ZnIn2S2Se2 (P1)

The starting structure is a calculated one from the Open Quantum Materials Database.

How was it computed?
We optimised the atoms and lattice with plane-wave HSE06 in our DFT code. For comparison we relaxed it with r2SCAN (our DFT code) and r2SCAN+SOC (our DFT code).

Computing times, on virtual CPUs of a shared AMD EPYC server
Method | k-points | One run
HSE06 (our DFT code) | 5×5×4 | 2.2 min on 2 CPUs
r2SCAN (our DFT code) | 5×5×4 | 85 s on 1 CPU
r2SCAN+SOC (our DFT code) | 5×5×4 | 98 s on 2 CPUs
HLE17 (VASP) | 5×5×4 | not given
SCAN0 (VASP) | 3×3×3 | not given
One run is the wall time to compute the 7-atom cell from scratch, at fixed geometry with those k-points, plus any analysis of its bands, orbitals and charges, which differs between methods.

The formation energy's elemental references include the S8 molecule.

Where are the atoms?
Triclinic, P1 (No. 1), with a = 5.630 Å, b = 5.672 Å, c = 6.940 Å, α = 66.9°, β = 66.1°, γ = 90.0°
S (0.646, 0.641, 0.246), (0.376, 0.897, 0.754)
Zn (0.002, 0.002, 0.999)
Se (0.873, 0.362, 0.734), (0.088, 0.141, 0.266)
In (0.500, 0.514, 0.002), (0.259, 0.761, 0.501)

What is known of its stability?
At 0 K, HSE06 finds no imaginary vibration at the zone centre.

What does the calculation predict?
Band gap (eV): HSE06 gives 2.19, r2SCAN gives 1.68, r2SCAN+SOC gives 1.64
Formation energy (eV/atom): HSE06 gives −0.749, r2SCAN gives −0.793, r2SCAN+SOC gives −0.793
Volume per atom (Å³): HSE06 gives 26.14, r2SCAN gives 25.84, r2SCAN+SOC gives 25.82
Harmonic-mean electron mass (m_e): r2SCAN gives 0.181, r2SCAN+SOC gives 0.180
Harmonic-mean hole mass (m_e): r2SCAN gives 0.39, r2SCAN+SOC gives 0.38
Highest TO phonon at Γ (cm⁻¹): HSE06 gives 319, r2SCAN gives 315

In HSE06 the gap is direct. SCAN0 typically makes a semiconductor's gap 0.7 eV too wide. The hybrid SCAN0 in the program VASP disagrees on the band gap, giving 3.06 eV. Local-orbital PBEsol+D3 in the program SIESTA disagrees on the volume per atom, giving 23.87 Å³.